Relaxed structures: ZnSnAs2

The amount of Ir in ZnSnAs2 was varied, by putting it in place of one Sn atom in cells of 40 and 16 atoms. In each cell the atoms and the lattice relaxed.

ZnSnAs2 (I-42d), relaxed in optB88-vdW (CP2K):
{"group": "I-42d", "cell": {"a": 5.97, "c": 12.021}, "sites": [["As", "8d", 0.2262, 0.25, 0.125], ["Sn", "4b", 0, 0, 0.5], ["Zn", "4a", 0, 0, 0]]}

Ir substituting for Sn in ZnSnAs2 (I-42d), 10% Ir, relaxed in r2SCAN (our DFT code):
{"group": "I-4", "cell": {"a": 13.048, "c": 11.715}, "sites": [["As", "8g", 0.0395, 0.1469, 0.3888], ["As", "8g", 0.04, 0.6452, 0.6242], ["As", "8g", 0.0546, 0.1399, 0.8731], ["As", "8g", 0.0616, 0.6563, 0.1279], ["As", "8g", 0.2428, 0.2467, 0.6247], ["Ir", "2b", 0, 0, 0.5], ["Sn", "2c", 0, 0.5, 0.25], ["Sn", "8g", 0.0978, 0.2997, 0.9994], ["Sn", "8g", 0.1, 0.8034, 0.7455], ["Zn", "2a", 0, 0, 0], ["Zn", "2d", 0, 0.5, 0.75], ["Zn", "8g", 0.0998, 0.802, 0.2551], ["Zn", "8g", 0.1002, 0.2982, 0.4995]]}

Ir substituting for Sn in ZnSnAs2 (I-42d), 10% Ir, relaxed in PBEsol (our DFT code):
{"group": "I-4", "cell": {"a": 12.99, "c": 11.692}, "sites": [["As", "8g", 0.0385, 0.1473, 0.3894], ["As", "8g", 0.0389, 0.6448, 0.6241], ["As", "8g", 0.0551, 0.1388, 0.8728], ["As", "8g", 0.0627, 0.6569, 0.128], ["As", "8g", 0.2419, 0.2462, 0.6246], ["Ir", "2b", 0, 0, 0.5], ["Sn", "2c", 0, 0.5, 0.25], ["Sn", "8g", 0.0977, 0.2997, 0.9991], ["Sn", "8g", 0.1002, 0.8038, 0.7453], ["Zn", "2a", 0, 0, 0], ["Zn", "2d", 0, 0.5, 0.75], ["Zn", "8g", 0.0997, 0.8019, 0.2553], ["Zn", "8g", 0.1003, 0.2981, 0.4992]]}

Ir substituting for Sn in ZnSnAs2 (I-42d), 10% Ir, relaxed in r2SCAN+SOC (our DFT code):
{"group": "I-4", "cell": {"a": 13.056, "c": 11.695}, "sites": [["As", "8g", 0.0399, 0.1475, 0.3894], ["As", "8g", 0.0402, 0.645, 0.624], ["As", "8g", 0.0545, 0.1398, 0.8728], ["As", "8g", 0.0611, 0.6565, 0.1281], ["As", "8g", 0.2427, 0.2469, 0.6248], ["Ir", "2b", 0, 0, 0.5], ["Sn", "2c", 0, 0.5, 0.25], ["Sn", "8g", 0.098, 0.2994, 0.9993], ["Sn", "8g", 0.1001, 0.8034, 0.7451], ["Zn", "2a", 0, 0, 0], ["Zn", "2d", 0, 0.5, 0.75], ["Zn", "8g", 0.0996, 0.802, 0.2556], ["Zn", "8g", 0.1003, 0.299, 0.4995]]}

Ir substituting for Sn in ZnSnAs2 (I-42d), 10% Ir, relaxed in HSE06 (our DFT code):
{"group": "I-4", "cell": {"a": 13.115, "c": 11.705}, "sites": [["As", "8g", 0.041, 0.1462, 0.3901], ["As", "8g", 0.0418, 0.6455, 0.6239], ["As", "8g", 0.0538, 0.1412, 0.8727], ["As", "8g", 0.0595, 0.656, 0.1283], ["As", "8g", 0.2443, 0.2478, 0.6251], ["Ir", "2b", 0, 0, 0.5], ["Sn", "2c", 0, 0.5, 0.25], ["Sn", "8g", 0.0981, 0.2992, 0.9995], ["Sn", "8g", 0.0998, 0.8033, 0.7447], ["Zn", "2a", 0, 0, 0], ["Zn", "2d", 0, 0.5, 0.75], ["Zn", "8g", 0.0997, 0.8022, 0.2558], ["Zn", "8g", 0.1006, 0.2995, 0.5]]}

Ir substituting for Sn in ZnSnAs2 (I-42d), 10% Ir, relaxed in optB88-vdW (CP2K):
{"group": "I-4", "cell": {"a": 13.294, "c": 11.966}, "sites": [["As", "8g", 0.0388, 0.1466, 0.3896], ["As", "8g", 0.0399, 0.6452, 0.6242], ["As", "8g", 0.0549, 0.1395, 0.873], ["As", "8g", 0.0617, 0.6563, 0.1281], ["As", "8g", 0.2429, 0.247, 0.6248], ["Ir", "2b", 0, 0, 0.5], ["Sn", "2c", 0, 0.5, 0.25], ["Sn", "8g", 0.0978, 0.2996, 0.9992], ["Sn", "8g", 0.0996, 0.804, 0.7452], ["Zn", "2a", 0, 0, 0], ["Zn", "2d", 0, 0.5, 0.75], ["Zn", "8g", 0.1002, 0.8017, 0.2554], ["Zn", "8g", 0.1002, 0.2987, 0.4998]]}

Ir substituting for Sn in ZnSnAs2 (I-42d), 25% Ir, relaxed in r2SCAN (our DFT code):
16
Lattice="-2.91 -2.9292 5.7676 2.91 2.9292 5.7676 -5.7659 5.8043 0" pbc="T T T"
Zn -0.03 0.032 0.008
As -4.437 4.371 1.42
As -1.369 1.37 1.592
Zn 0.013 2.916 2.91
Sn -2.869 5.818 2.912
As -1.654 -1.478 4.182
As -4.139 1.451 4.182
As 1.437 1.591 4.368
As -1.41 4.24 4.368
Sn -5.704 -0.025 5.766
Sn -0.088 -0.002 5.766
Zn -2.853 2.87 5.776
As -4.212 4.335 7.188
As -1.514 1.533 7.359
Ir 0.013 2.916 8.553
Zn -2.869 5.818 8.627

Ir substituting for Sn in ZnSnAs2 (I-42d), 25% Ir, relaxed in PBEsol (our DFT code):
16
Lattice="-2.8941 -2.9144 5.7485 2.8941 2.9144 5.7485 -5.7423 5.7828 0" pbc="T T T"
Zn -0.022 0.028 0.007
As -4.432 4.346 1.42
As -1.352 1.35 1.589
Zn 0.011 2.903 2.895
Sn -2.86 5.794 2.903
As -1.653 -1.486 4.157
As -4.112 1.462 4.157
As 1.425 1.595 4.355
As -1.403 4.211 4.355
Sn -5.665 -0.017 5.746
Sn -0.1 -0.006 5.746
Zn -2.849 2.864 5.756
As -4.181 4.328 7.168
As -1.519 1.542 7.337
Ir 0.011 2.903 8.523
Zn -2.86 5.794 8.616

Ir substituting for Sn in ZnSnAs2 (I-42d), 25% Ir, relaxed in r2SCAN+SOC (our DFT code):
16
Lattice="-2.9128 -2.9284 5.7642 2.9128 2.9284 5.7642 -5.771 5.8022 0" pbc="T T T"
Zn -0.027 0.033 0.007
As -4.441 4.37 1.42
As -1.37 1.37 1.591
Zn 0.014 2.915 2.906
Sn -2.872 5.816 2.911
As -1.649 -1.476 4.181
As -4.149 1.449 4.181
As 1.439 1.593 4.365
As -1.412 4.236 4.365
Sn -5.713 -0.027 5.762
Sn -0.085 -0.001 5.762
Zn -2.858 2.868 5.771
As -4.216 4.333 7.184
As -1.515 1.531 7.355
Ir 0.014 2.915 8.548
Zn -2.872 5.816 8.622

Ir substituting for Sn in ZnSnAs2 (I-42d), 25% Ir, relaxed in HSE06 (our DFT code):
16
Lattice="-2.9271 -2.965 5.7768 2.9271 2.965 5.7768 -5.7347 5.8106 0" pbc="T T T"
As -4.385 4.389 1.42
As -1.38 1.396 1.605
Zn 0.03 2.935 2.931
Sn -2.837 5.84 2.916
As -1.686 -1.472 4.205
As -4.109 1.413 4.205
As 1.439 1.584 4.389
As -1.379 4.286 4.389
Sn -5.698 -0.052 5.763
Sn -0.096 -0.008 5.763
Zn -2.813 2.874 5.791
Zn 2.872 2.997 5.791
As -4.217 4.327 7.197
As -1.488 1.509 7.382
Ir 0.03 2.935 8.549
Zn -2.837 5.84 8.58

Ir substituting for Sn in ZnSnAs2 (I-42d), 25% Ir, relaxed in optB88-vdW (CP2K):
16
Lattice="-2.9644 -2.9772 5.8877 2.9644 2.9772 5.8877 -5.895 5.9206 0" pbc="T T T"
Zn -0.01 0.011 0.006
As -4.528 4.44 1.451
As -1.402 1.361 1.622
Zn 0.008 2.969 2.959
Sn -2.939 5.929 2.966
As -1.683 -1.5 4.276
As -4.229 1.483 4.276
As 1.468 1.623 4.446
As -1.451 4.314 4.446
Sn -5.817 -0.037 5.886
Sn -0.095 0.02 5.886
Zn -2.937 2.949 5.893
As -4.314 4.44 7.339
As -1.546 1.6 7.51
Ir 0.008 2.969 8.753
Zn -2.939 5.929 8.826
